Relaxed structures from a DFT study of interstitial C in ZrO2 (Pca21)

They can include metastable forms and reference structures, such as a clean host or a free molecule. Learned potentials proposed many of the starting structures, and made any amorphous part.

A periodic cell (CO64Zr32, charge +2), relaxed in DD-RSH-CAM:
97
Lattice="10.5722 0 0 5.2861 -10.1442 0 5.2861 0 -10.1948" pbc="T T T"
Zr 10.73 -8.927 -10.163
Zr 16.093 -8.858 -10.173
Zr 13.334 -6.271 -10.154
Zr 10.756 -3.842 -10.154
Zr 13.409 -1.174 -10.153
Zr 8.233 -0.93 -10.153
Zr 18.692 -6.256 -10.143
Zr 15.882 -3.947 -10.126
O 20.005 -9.996 -8.893
O 14.717 -9.92 -8.88
O 12.03 -5.181 -8.913
O 17.315 -5.186 -8.943
O 9.398 -4.891 -8.915
O 14.649 -4.905 -8.892
O 6.785 -0.096 -8.889
O 12.073 -0.119 -8.901
O 6.055 -2.81 -8.509
O 8.681 -2.197 -8.473
O 11.322 -7.872 -8.412
O 16.628 -7.88 -8.379
O 8.687 -7.286 -8.418
O 13.935 -7.264 -8.357
O 11.333 -2.819 -8.389
O 13.986 -2.231 -8.4
Zr 7.777 -3.838 -7.659
Zr 13.042 -8.916 -7.589
Zr 18.357 -8.921 -7.627
Zr 15.704 -6.263 -7.621
Zr 10.415 -6.248 -7.619
Zr 13.043 -3.859 -7.605
Zr 5.157 -1.195 -7.626
Zr 10.404 -1.189 -7.633
O 9.105 -9.969 -6.359
O 6.475 -5.221 -6.376
O 11.758 -5.213 -6.379
O 9.089 -4.912 -6.372
O 14.413 -4.915 -6.375
O 11.771 -0.177 -6.352
O 14.395 -9.987 -6.349
O 6.445 -0.153 -6.331
O 15.116 -7.316 -5.867
O 7.146 -2.819 -5.908
O 9.801 -2.237 -5.894
O 7.184 -7.934 -5.845
O 12.441 -7.942 -5.824
O 9.824 -7.296 -5.846
O 12.466 -2.854 -5.821
O 4.497 -2.223 -5.831
Zr 13.388 -6.307 -5.163
Zr 13.326 -1.136 -5.178
Zr 16.015 -8.96 -5.07
Zr 8.068 -6.258 -5.093
Zr 5.441 -3.874 -5.107
Zr 10.665 -3.891 -5.102
Zr 8.074 -1.18 -5.09
Zr 10.697 -8.956 -5.04
O 11.889 -5.447 -3.889
O 14.591 -4.911 -3.851
O 9.363 -10.122 -3.786
O 14.674 -9.992 -3.807
O 6.684 -5.223 -3.822
O 9.312 -4.93 -3.811
O 6.765 -0.153 -3.787
O 12.018 -0.227 -3.799
O 6.014 -7.942 -3.307
O 8.64 -7.338 -3.311
O 13.932 -7.269 -3.326
O 11.271 -2.959 -3.343
O 5.945 -2.808 -3.311
O 8.649 -2.229 -3.323
O 11.245 -8.006 -3.226
O 3.216 -2.337 -3.105
Zr 12.939 -4.278 -2.676
Zr 7.749 -8.994 -2.515
Zr 13.095 -8.936 -2.53
Zr 5.127 -6.275 -2.536
Zr 10.315 -6.325 -2.531
Zr 7.731 -3.881 -2.535
Zr 10.386 -1.227 -2.544
Zr 5.27 -1.096 -2.454
C 2.829 -1.875 -1.964
O 14.425 -10.004 -1.261
O 6.422 -5.193 -1.268
O 11.706 -5.157 -1.286
O 3.771 -4.923 -1.285
O 9.043 -4.907 -1.255
O 9.287 -9.706 -1.201
O 2.132 -2.654 -1.224
O 1.173 -0.093 -1.239
O 6.564 -0.124 -1.239
O 7.206 -7.899 -0.772
O 12.511 -7.87 -0.77
O 4.562 -7.286 -0.78
O 7.232 -2.821 -0.768
O 9.922 -2.245 -0.77
O 9.882 -7.162 -0.658
O 4.682 -2.108 -0.675

A periodic cell (CO64Zr32, charge +1, net moment 1 μB), relaxed in DD-RSH-CAM:
97
Lattice="10.5722 0 0 5.2861 -10.1442 0 5.2861 0 -10.1948" pbc="T T T"
Zr 16.084 -8.877 -10.172
Zr 13.35 -6.267 -10.162
Zr 18.682 -6.255 -10.151
Zr 10.748 -3.85 -10.16
Zr 13.399 -1.177 -10.169
Zr 8.22 -0.988 -10.189
Zr 10.703 -8.892 -10.132
Zr 15.906 -3.933 -10.134
O 19.993 -9.996 -8.882
O 14.714 -9.945 -8.874
O 12.034 -5.19 -8.913
O 17.325 -5.191 -8.933
O 9.402 -4.902 -8.906
O 14.666 -4.901 -8.892
O 6.782 -0.112 -8.894
O 12.07 -0.122 -8.917
O 6.057 -2.817 -8.497
O 8.68 -2.221 -8.464
O 11.328 -7.878 -8.383
O 16.629 -7.886 -8.38
O 8.695 -7.304 -8.432
O 13.943 -7.276 -8.366
O 11.333 -2.828 -8.398
O 13.984 -2.233 -8.403
Zr 13.053 -8.939 -7.6
Zr 18.354 -8.936 -7.63
Zr 10.413 -6.251 -7.61
Zr 15.702 -6.268 -7.617
Zr 13.049 -3.864 -7.613
Zr 7.782 -3.848 -7.646
Zr 5.161 -1.194 -7.633
Zr 10.399 -1.201 -7.637
O 9.108 -9.978 -6.354
O 6.467 -5.223 -6.37
O 11.755 -5.223 -6.373
O 9.085 -4.931 -6.363
O 14.403 -4.918 -6.367
O 11.77 -0.18 -6.377
O 14.398 -9.995 -6.338
O 6.45 -0.158 -6.34
O 7.188 -7.934 -5.859
O 15.121 -7.308 -5.866
O 7.158 -2.827 -5.892
O 9.806 -2.252 -5.899
O 12.457 -7.948 -5.824
O 9.83 -7.307 -5.842
O 12.466 -2.853 -5.845
O 4.51 -2.228 -5.834
Zr 13.332 -1.155 -5.17
Zr 16.015 -8.97 -5.074
Zr 8.073 -6.282 -5.069
Zr 13.386 -6.312 -5.138
Zr 5.448 -3.877 -5.101
Zr 10.676 -3.9 -5.097
Zr 8.088 -1.192 -5.064
Zr 10.71 -8.969 -5.04
O 11.935 -5.408 -3.864
O 12.008 -0.159 -3.868
O 9.358 -10.1 -3.783
O 14.694 -10.008 -3.793
O 6.706 -5.218 -3.82
O 9.338 -4.948 -3.81
O 14.619 -4.915 -3.835
O 6.76 -0.158 -3.798
O 11.265 -2.954 -3.363
O 6.025 -7.921 -3.321
O 8.649 -7.347 -3.292
O 13.944 -7.289 -3.323
O 5.958 -2.815 -3.308
O 8.666 -2.238 -3.317
O 11.261 -7.99 -3.246
O 3.234 -2.309 -3.159
Zr 12.986 -4.198 -2.646
Zr 7.744 -9.029 -2.501
Zr 13.088 -8.962 -2.532
Zr 5.141 -6.28 -2.538
Zr 10.342 -6.321 -2.529
Zr 7.745 -3.873 -2.534
Zr 10.47 -1.226 -2.521
Zr 5.188 -1.141 -2.448
C 2.571 -1.708 -2.106
O 6.43 -5.191 -1.27
O 11.727 -5.146 -1.278
O 3.788 -4.917 -1.269
O 9.063 -4.897 -1.257
O 6.529 -0.139 -1.256
O 6.375 -10.137 -1.219
O 14.39 -10 -1.248
O 9.269 -9.707 -1.178
O 2.106 -2.628 -1.189
O 7.203 -7.87 -0.762
O 12.505 -7.877 -0.773
O 4.556 -7.269 -0.777
O 7.229 -2.83 -0.766
O 9.92 -2.235 -0.758
O 9.896 -7.163 -0.663
O 4.667 -2.111 -0.668

A periodic cell (CO64Zr32), relaxed in DD-RSH-CAM:
97
Lattice="10.5722 0 0 5.2861 -10.1442 0 5.2861 0 -10.1948" pbc="T T T"
Zr 10.745 -8.946 -10.162
Zr 18.672 -6.274 -10.176
Zr 10.693 -3.87 -10.159
Zr 15.974 -3.942 -10.184
Zr 8.069 -1.219 -10.174
Zr 13.406 -1.213 -10.174
C 15.444 -6.947 -10.09
Zr 13.284 -6.148 -10.148
Zr 16.144 -9.039 -9.988
O 14.672 -10.02 -8.876
O 19.99 -9.984 -8.893
O 17.279 -5.256 -8.913
O 11.971 -5.219 -8.893
O 9.354 -4.926 -8.921
O 14.542 -4.736 -8.859
O 6.756 -0.164 -8.894
O 12.071 -0.203 -8.867
O 11.305 -7.923 -8.39
O 8.644 -7.297 -8.381
O 13.914 -7.304 -8.444
O 6.008 -2.862 -8.421
O 11.285 -2.856 -8.376
O 8.658 -2.249 -8.398
O 13.922 -2.163 -8.349
O 16.614 -8.107 -8.061
Zr 15.672 -6.307 -7.718
Zr 13.047 -8.982 -7.615
Zr 18.397 -8.973 -7.553
Zr 10.395 -6.264 -7.623
Zr 7.745 -3.892 -7.633
Zr 13.049 -3.858 -7.61
Zr 5.126 -1.217 -7.621
Zr 10.407 -1.208 -7.588
O 6.455 -5.269 -6.382
O 11.755 -5.229 -6.366
O 14.404 -4.955 -6.366
O 9.104 -4.923 -6.388
O 9.154 -10.011 -6.311
O 14.395 -10.002 -6.342
O 6.481 -0.17 -6.348
O 11.782 -0.216 -6.308
O 12.487 -7.93 -5.868
O 9.85 -7.292 -5.851
O 15.126 -7.311 -5.86
O 7.194 -2.867 -5.854
O 4.55 -2.256 -5.853
O 12.492 -2.857 -5.81
O 9.824 -2.224 -5.842
O 7.263 -7.989 -5.732
Zr 10.742 -8.956 -5.07
Zr 16.037 -8.955 -5.083
Zr 8.067 -6.264 -5.097
Zr 13.399 -6.289 -5.094
Zr 5.439 -3.913 -5.092
Zr 10.745 -3.861 -5.117
Zr 8.079 -1.196 -5.061
Zr 13.383 -1.194 -5.047
O 9.37 -4.876 -3.879
O 9.405 -9.983 -3.784
O 14.685 -9.993 -3.804
O 6.74 -5.23 -3.813
O 12.016 -5.228 -3.835
O 14.667 -4.926 -3.815
O 12.045 -0.164 -3.768
O 6.75 -0.137 -3.8
O 6.01 -7.927 -3.284
O 11.325 -7.888 -3.329
O 8.676 -7.274 -3.329
O 13.945 -7.301 -3.292
O 11.287 -2.861 -3.302
O 6.006 -2.84 -3.304
O 3.373 -2.234 -3.285
O 8.646 -2.21 -3.283
Zr 10.423 -6.184 -2.712
Zr 13.056 -8.961 -2.506
Zr 7.777 -8.939 -2.514
Zr 5.116 -6.272 -2.53
Zr 7.732 -3.857 -2.535
Zr 13.044 -3.872 -2.533
Zr 5.119 -1.177 -2.499
Zr 10.421 -1.187 -2.524
O 9.068 -10.053 -1.258
O 14.417 -9.992 -1.254
O 11.714 -5.303 -1.282
O 6.426 -5.196 -1.262
O 9.1 -4.954 -1.32
O 3.793 -4.924 -1.269
O 6.513 -0.199 -1.25
O 1.172 -0.154 -1.237
O 9.824 -7.516 -0.985
O 12.462 -2.889 -0.76
O 12.519 -7.968 -0.689
O 7.215 -7.887 -0.749
O 4.56 -7.287 -0.741
O 7.201 -2.873 -0.725
O 9.836 -2.251 -0.748
O 4.544 -2.237 -0.747

A periodic cell (CO64Zr32, charge -1, net moment 1 μB), relaxed in DD-RSH-CAM:
97
Lattice="10.5722 0 0 5.2861 -10.1442 0 5.2861 0 -10.1948" pbc="T T T"
Zr 10.737 -8.953 -10.166
Zr 18.642 -6.279 -10.189
Zr 15.982 -3.977 -10.193
Zr 10.713 -3.891 -10.177
Zr 8.064 -1.216 -10.178
Zr 13.389 -1.208 -10.179
C 15.495 -6.897 -10.066
Zr 13.369 -6.217 -10.109
Zr 16.097 -8.969 -10.017
O 14.641 -9.973 -8.875
O 19.965 -9.982 -8.902
O 11.974 -5.229 -8.919
O 17.305 -5.211 -8.925
O 9.359 -4.924 -8.928
O 14.544 -4.718 -8.85
O 6.73 -0.173 -8.901
O 12.039 -0.188 -8.886
O 11.257 -7.953 -8.371
O 8.606 -7.287 -8.379
O 6.003 -2.858 -8.412
O 11.277 -2.855 -8.38
O 8.652 -2.226 -8.395
O 13.902 -2.152 -8.345
O 13.793 -7.208 -8.194
O 16.575 -8.118 -8.041
Zr 15.643 -6.329 -7.727
Zr 13.022 -8.982 -7.595
Zr 18.377 -8.98 -7.568
Zr 10.391 -6.265 -7.643
Zr 7.745 -3.881 -7.637
Zr 13.042 -3.868 -7.625
Zr 5.115 -1.221 -7.633
Zr 10.401 -1.186 -7.613
O 6.458 -5.271 -6.402
O 11.748 -5.234 -6.386
O 9.109 -4.918 -6.397
O 14.407 -4.94 -6.356
O 6.47 -0.177 -6.355
O 9.14 -10.007 -6.317
O 14.397 -9.999 -6.337
O 11.778 -0.221 -6.313
O 9.852 -7.289 -5.861
O 9.832 -2.222 -5.853
O 12.487 -7.959 -5.816
O 15.155 -7.296 -5.798
O 7.198 -2.872 -5.847
O 12.494 -2.865 -5.812
O 4.557 -2.249 -5.847
O 7.263 -7.996 -5.735
Zr 10.738 -8.957 -5.071
Zr 16.048 -8.96 -5.069
Zr 8.071 -6.265 -5.116
Zr 13.409 -6.297 -5.103
Zr 5.438 -3.922 -5.109
Zr 10.746 -3.865 -5.123
Zr 8.085 -1.204 -5.062
Zr 13.387 -1.203 -5.049
O 12.025 -5.228 -3.861
O 9.366 -4.88 -3.881
O 9.413 -9.989 -3.78
O 14.696 -10.004 -3.799
O 6.737 -5.237 -3.83
O 14.671 -4.925 -3.812
O 6.753 -0.155 -3.809
O 12.062 -0.159 -3.77
O 8.669 -7.282 -3.355
O 11.334 -7.899 -3.347
O 13.943 -7.298 -3.279
O 6.007 -2.854 -3.304
O 11.291 -2.863 -3.31
O 3.374 -2.232 -3.286
O 8.647 -2.22 -3.287
O 6.018 -7.94 -3.249
Zr 10.43 -6.203 -2.709
Zr 13.055 -8.972 -2.515
Zr 7.799 -8.935 -2.502
Zr 5.116 -6.274 -2.527
Zr 7.738 -3.878 -2.534
Zr 13.053 -3.888 -2.541
Zr 5.13 -1.19 -2.494
Zr 10.421 -1.204 -2.508
O 9.078 -10.052 -1.253
O 14.42 -10.001 -1.258
O 11.762 -5.268 -1.334
O 6.448 -5.207 -1.286
O 3.81 -4.925 -1.267
O 9.123 -4.934 -1.31
O 6.509 -0.193 -1.264
O 1.178 -0.16 -1.243
O 9.851 -7.454 -1.073
O 12.465 -2.878 -0.768
O 12.556 -7.989 -0.712
O 7.24 -7.929 -0.688
O 4.577 -7.278 -0.726
O 7.199 -2.87 -0.737
O 9.839 -2.253 -0.736
O 4.548 -2.24 -0.739

A periodic cell (CO64Zr32, charge -2), relaxed in DD-RSH-CAM:
97
Lattice="10.5722 0 0 5.2861 -10.1442 0 5.2861 0 -10.1948" pbc="T T T"
Zr 16.007 -3.885 -10.185
Zr 10.731 -8.978 -10.133
Zr 15.994 -8.944 -10.125
Zr 18.631 -6.288 -10.128
Zr 10.71 -3.892 -10.146
Zr 8.05 -1.236 -10.125
Zr 13.361 -1.205 -10.147
O 14.626 -5.008 -9.069
O 14.709 -10.042 -8.881
O 19.989 -10.01 -8.876
O 12.011 -5.263 -8.902
O 17.295 -5.188 -8.89
O 9.374 -4.932 -8.879
O 12.046 -0.161 -8.887
O 6.789 -0.104 -8.89
O 6.087 -2.715 -8.561
O 13.96 -7.368 -8.482
O 11.292 -7.917 -8.385
O 16.6 -7.92 -8.405
O 8.641 -7.3 -8.37
O 11.284 -2.864 -8.401
O 8.67 -2.267 -8.387
O 13.936 -2.187 -8.406
Zr 13.067 -8.928 -7.592
Zr 18.315 -8.948 -7.595
Zr 10.416 -6.259 -7.611
Zr 15.662 -6.213 -7.59
Zr 7.742 -3.905 -7.597
Zr 13.065 -3.9 -7.627
Zr 5.106 -1.245 -7.565
Zr 10.41 -1.227 -7.601
O 15.23 -4.091 -7.029
O 11.693 -5.218 -6.356
O 9.116 -4.899 -6.356
O 9.087 -9.966 -6.34
O 14.359 -10.045 -6.346
O 6.59 -5.372 -6.297
C 14.42 -4.91 -6.3
O 6.45 -0.155 -6.349
O 11.723 -0.165 -6.344
O 12.45 -7.917 -5.858
O 15.093 -7.448 -5.891
O 7.145 -2.848 -5.896
O 12.448 -2.796 -5.88
O 7.204 -7.985 -5.8
O 9.828 -7.3 -5.838
O 9.803 -2.245 -5.84
O 4.585 -2.067 -5.655
Zr 10.722 -8.961 -5.075
Zr 16.009 -8.986 -5.055
Zr 8.086 -6.277 -5.083
Zr 13.44 -6.257 -5.069
Zr 10.731 -3.893 -5.085
Zr 8.058 -1.211 -5.075
Zr 13.374 -1.198 -5.056
Zr 5.433 -3.919 -5.026
O 9.371 -9.968 -3.763
O 14.66 -10.025 -3.795
O 6.747 -5.223 -3.777
O 12.028 -5.235 -3.803
O 9.391 -4.943 -3.838
O 6.733 -0.168 -3.797
O 12.023 -0.184 -3.763
O 14.68 -4.949 -3.662
O 6.001 -7.938 -3.29
O 11.295 -7.937 -3.304
O 8.641 -7.312 -3.284
O 13.955 -7.348 -3.268
O 11.289 -2.864 -3.306
O 8.641 -2.252 -3.321
O 3.346 -2.241 -3.27
O 6.01 -2.841 -3.241
Zr 7.756 -8.968 -2.505
Zr 13.027 -8.97 -2.51
Zr 5.111 -6.312 -2.462
Zr 10.391 -6.279 -2.546
Zr 7.745 -3.879 -2.513
Zr 13.05 -3.914 -2.516
Zr 5.084 -1.203 -2.504
Zr 10.397 -1.219 -2.522
O 9.08 -4.958 -1.33
O 9.046 -10.032 -1.222
O 14.362 -10.008 -1.239
O 6.437 -5.232 -1.238
O 11.72 -5.249 -1.25
O 3.783 -4.947 -1.188
O 1.129 -0.189 -1.227
O 6.416 -0.157 -1.238
O 7.152 -7.937 -0.773
O 9.816 -7.343 -0.799
O 12.472 -2.86 -0.795
O 9.8 -2.265 -0.793
O 12.471 -7.929 -0.746
O 4.529 -7.316 -0.703
O 7.186 -2.865 -0.723
O 4.534 -2.253 -0.737
Zr 8.077 -6.276 -0.004

A periodic cell (CO64Zr32, charge +2), relaxed in HSE06:
97
Lattice="10.5722 0 0 5.2861 -10.1442 0 5.2861 0 -10.1948" pbc="T T T"
Zr 13.378 -6.252 -10.184
Zr 18.63 -6.257 -10.146
O 19.798 -9.753 -8.997
O 6.654 -0.167 -8.967
O 14.6 -9.979 -8.926
O 12.016 -5.242 -8.911
O 17.269 -5.103 -8.89
O 9.392 -4.906 -8.895
O 14.646 -4.826 -8.904
O 11.941 -0.156 -8.919
O 11.268 -7.978 -8.395
O 16.554 -7.894 -8.392
O 13.928 -7.255 -8.386
O 11.282 -2.86 -8.403
O 8.573 -2.245 -8.382
O 13.905 -2.091 -8.414
O 8.586 -7.191 -8.297
O 5.856 -2.73 -8.203
Zr 5.003 -0.79 -7.79
Zr 13.058 -8.945 -7.65
Zr 13.026 -3.848 -7.653
Zr 18.236 -8.893 -7.637
Zr 10.448 -6.279 -7.642
Zr 15.677 -6.218 -7.626
Zr 7.903 -3.981 -7.554
Zr 10.373 -1.187 -7.647
C 5.473 -3.185 -7.045
O 9.096 -10.022 -6.384
O 14.379 -9.998 -6.373
O 11.796 -5.229 -6.363
O 6.447 -0.185 -6.392
O 11.713 -0.177 -6.37
O 6.653 -5.51 -6.317
O 14.398 -4.963 -6.345
O 9.222 -4.933 -6.344
O 4.772 -2.391 -6.291
O 12.505 -7.957 -5.856
O 9.887 -7.324 -5.843
O 15.152 -7.292 -5.844
O 12.571 -2.847 -5.846
O 9.884 -2.229 -5.847
O 7.247 -8.064 -5.732
O 7.331 -2.985 -5.743
Zr 10.765 -8.973 -5.065
Zr 15.977 -8.955 -5.073
Zr 8.168 -6.353 -5.085
Zr 13.372 -6.29 -5.079
Zr 5.578 -4.149 -5.061
Zr 10.761 -3.897 -5.067
Zr 8.113 -1.221 -5.077
Zr 13.252 -1.125 -5.052
O 9.365 -10.017 -3.848
O 14.648 -10.016 -3.824
O 6.758 -5.326 -3.789
O 12.047 -5.243 -3.804
O 14.681 -4.957 -3.795
O 9.399 -4.934 -3.812
O 6.73 -0.204 -3.828
O 11.988 -0.194 -3.813
O 6.018 -2.899 -3.354
O 3.401 -2.248 -3.4
O 11.31 -7.952 -3.303
O 8.683 -7.315 -3.26
O 13.947 -7.324 -3.291
O 11.323 -2.87 -3.276
O 8.67 -2.232 -3.27
O 5.984 -7.986 -3.229
Zr 7.759 -3.892 -2.553
Zr 5.133 -1.228 -2.565
Zr 7.772 -8.966 -2.544
Zr 13.053 -8.979 -2.538
Zr 5.111 -6.298 -2.506
Zr 10.428 -6.284 -2.542
Zr 13.082 -3.888 -2.541
Zr 10.395 -1.211 -2.525
O 9.138 -9.978 -1.287
O 14.425 -9.985 -1.289
O 11.775 -5.266 -1.266
O 6.489 -5.248 -1.26
O 9.148 -4.883 -1.268
O 1.224 -0.179 -1.291
O 6.471 -0.175 -1.282
O 3.824 -4.906 -1.241
O 7.178 -2.857 -0.776
O 4.523 -2.237 -0.789
O 7.206 -7.923 -0.748
O 12.484 -7.941 -0.729
O 9.848 -7.259 -0.727
O 4.531 -7.249 -0.702
O 1.876 -2.867 -0.715
O 9.845 -2.191 -0.696
Zr 5.463 -8.916 -0.085
Zr 10.693 -3.933 -0.093
Zr 10.714 -8.965 -0.009
Zr 5.44 -3.9 -0.004
Zr 2.806 -1.195 -0.019
Zr 8.031 -1.181 -0.015

A periodic cell (CO64Zr32, charge +3, net moment 1 μB), relaxed in DD-RSH-CAM:
97
Lattice="10.5722 0 0 5.2861 -10.1442 0 5.2861 0 -10.1948" pbc="T T T"
Zr 13.402 -6.192 -10.156
Zr 16.053 -3.859 -10.16
Zr 10.75 -3.843 -10.159
Zr 8.098 -1.214 -10.164
Zr 10.735 -8.893 -10.11
Zr 15.999 -8.886 -10.141
Zr 18.679 -6.305 -10.107
Zr 13.317 -1.195 -10.066
O 14.692 -9.969 -8.905
O 19.989 -9.975 -8.929
O 12.059 -5.183 -8.895
O 17.336 -5.198 -8.903
O 9.419 -4.896 -8.885
O 14.694 -4.857 -8.893
O 6.784 -0.13 -8.893
O 12.03 -0.095 -8.862
O 11.367 -7.88 -8.395
O 16.637 -7.846 -8.413
O 8.736 -7.287 -8.405
O 14.007 -7.265 -8.428
O 6.071 -2.811 -8.425
O 11.364 -2.774 -8.448
O 8.721 -2.211 -8.426
O 13.968 -2.149 -8.306
Zr 5.225 -1.135 -7.676
Zr 13.102 -8.91 -7.626
Zr 18.346 -8.882 -7.632
Zr 10.46 -6.231 -7.62
Zr 15.727 -6.197 -7.638
Zr 7.803 -3.848 -7.626
Zr 13.086 -3.844 -7.615
Zr 10.436 -1.16 -7.62
O 9.214 -9.887 -6.444
O 6.521 -5.207 -6.359
O 11.793 -5.191 -6.359
O 9.168 -4.868 -6.355
O 14.447 -9.947 -6.35
O 14.436 -4.873 -6.332
O 6.528 -0.13 -6.343
O 11.822 -0.111 -6.313
O 7.202 -7.886 -5.855
O 12.517 -7.874 -5.853
O 15.133 -7.251 -5.871
O 12.478 -2.801 -5.871
O 4.589 -2.187 -5.861
O 9.854 -2.196 -5.862
O 9.867 -7.244 -5.84
O 7.22 -2.822 -5.846
Zr 13.515 -1.121 -5.351
Zr 10.721 -3.879 -5.161
Zr 10.774 -8.915 -5.083
Zr 15.97 -8.862 -5.138
Zr 8.119 -6.233 -5.096
Zr 13.384 -6.217 -5.077
Zr 5.494 -3.87 -5.079
Zr 8.109 -1.156 -5.069
O 9.405 -10.049 -3.877
O 14.689 -9.924 -3.79
O 6.753 -5.221 -3.804
O 12.024 -5.157 -3.805
O 14.691 -4.871 -3.752
O 9.417 -4.844 -3.81
O 6.778 -0.112 -3.781
O 12.138 -0.517 -3.71
O 6.054 -8.026 -3.332
O 11.312 -7.877 -3.312
O 8.667 -7.257 -3.313
O 13.973 -7.24 -3.312
O 5.952 -2.799 -3.316
O 11.44 -2.644 -3.29
O 3.061 -2.193 -3.313
O 8.678 -2.205 -3.284
C 12.39 -1.72 -3.138
Zr 13.031 -8.866 -2.523
Zr 5.177 -6.3 -2.521
Zr 10.388 -6.234 -2.546
Zr 7.747 -3.86 -2.516
Zr 5.195 -1.102 -2.492
Zr 7.797 -8.838 -2.417
Zr 13.129 -4.119 -2.398
Zr 10.175 -1.06 -2.341
O 9.069 -10.008 -1.274
O 6.473 -5.191 -1.256
O 11.782 -5.246 -1.265
O 9.129 -4.871 -1.262
O 14.267 -9.994 -1.225
O 3.869 -5.002 -1.209
O 6.404 -0.099 -1.227
O 1.101 -0.034 -1.236
O 7.204 -7.828 -0.772
O 4.555 -7.332 -0.797
O 9.815 -7.286 -0.804
O 1.923 -2.887 -0.753
O 7.18 -2.801 -0.775
O 4.512 -2.259 -0.845
O 12.476 -7.894 -0.738
O 9.805 -2.197 -0.677

A periodic cell (CO64Zr32, charge +3, atomic moments summing to 0.7 μB), relaxed in r2SCAN:
97
Lattice="10.5722 0 0 5.2861 -10.1442 0 5.2861 0 -10.1948" pbc="T T T"
Zr 18.684 -6.223 -10.189
O 14.633 -4.936 -8.967
O 14.668 -9.923 -8.876
O 19.952 -9.876 -8.917
O 17.312 -5.217 -8.892
O 9.366 -4.822 -8.89
O 12.008 -0.182 -8.915
O 6.701 -0.127 -8.912
O 12.079 -5.593 -8.844
O 16.509 -7.91 -8.38
O 11.427 -7.771 -8.388
O 13.642 -7.236 -8.376
O 11.314 -2.985 -8.393
O 5.992 -2.849 -8.363
O 8.656 -2.129 -8.364
O 13.929 -2.146 -8.38
O 8.654 -7.245 -8.348
C 12.369 -6.799 -8.244
Zr 5.104 -1.149 -7.666
Zr 18.319 -8.942 -7.64
Zr 15.759 -6.179 -7.617
Zr 7.748 -3.807 -7.639
Zr 13.096 -3.785 -7.561
Zr 10.47 -1.224 -7.643
Zr 13.133 -9.201 -7.53
Zr 10.187 -6.129 -7.461
O 9.17 -9.905 -6.372
O 14.411 -4.895 -6.372
O 6.535 -0.213 -6.367
O 11.8 -0.152 -6.365
O 14.482 -10.038 -6.322
O 6.458 -5.217 -6.34
O 11.736 -5.155 -6.336
O 9.045 -4.865 -6.316
O 12.511 -7.973 -5.853
O 15.106 -7.294 -5.911
O 4.562 -2.169 -5.864
O 9.872 -2.216 -5.854
O 7.211 -7.91 -5.833
O 7.218 -2.865 -5.794
O 12.523 -2.802 -5.842
O 9.83 -7.228 -5.741
Zr 10.763 -8.942 -5.087
Zr 16.034 -8.927 -5.085
Zr 13.377 -6.263 -5.093
Zr 5.426 -3.829 -5.073
Zr 13.398 -1.114 -5.086
Zr 8.033 -6.247 -4.999
Zr 10.743 -3.834 -5.039
Zr 8.115 -1.222 -5.033
O 9.367 -9.893 -3.81
O 14.666 -9.934 -3.804
O 6.702 -5.199 -3.785
O 12.038 -5.224 -3.807
O 9.373 -4.861 -3.828
O 14.652 -4.864 -3.816
O 6.725 -0.154 -3.821
O 12.019 -0.144 -3.81
O 6.042 -7.891 -3.308
O 11.325 -7.914 -3.302
O 13.97 -7.246 -3.302
O 6.028 -2.815 -3.277
O 11.33 -2.846 -3.262
O 3.398 -2.154 -3.292
O 8.696 -2.167 -3.26
O 8.642 -7.171 -3.158
Zr 13.085 -8.928 -2.556
Zr 10.502 -6.2 -2.593
Zr 7.772 -3.826 -2.561
Zr 5.144 -1.12 -2.562
Zr 7.794 -8.922 -2.538
Zr 5.138 -6.224 -2.542
Zr 13.096 -3.845 -2.545
Zr 10.458 -1.149 -2.546
O 9.182 -9.917 -1.25
O 14.481 -9.914 -1.279
O 11.839 -5.232 -1.256
O 3.898 -4.85 -1.26
O 9.247 -4.779 -1.344
O 6.551 -0.17 -1.276
O 1.258 -0.149 -1.274
O 6.558 -5.211 -1.243
O 7.224 -7.907 -0.729
O 12.532 -7.931 -0.718
O 4.591 -7.234 -0.73
O 9.911 -7.227 -0.732
O 7.237 -2.858 -0.712
O 1.968 -2.841 -0.712
O 4.59 -2.152 -0.735
O 9.902 -2.13 -0.698
Zr 8.23 -6.186 -0.268
Zr 5.447 -8.95 -0.078
Zr 10.781 -8.954 -0.008
Zr 5.418 -3.807 -0.05
Zr 10.772 -3.846 -0.004
Zr 8.124 -1.15 -0.025
Zr 2.818 -1.139 -0.005
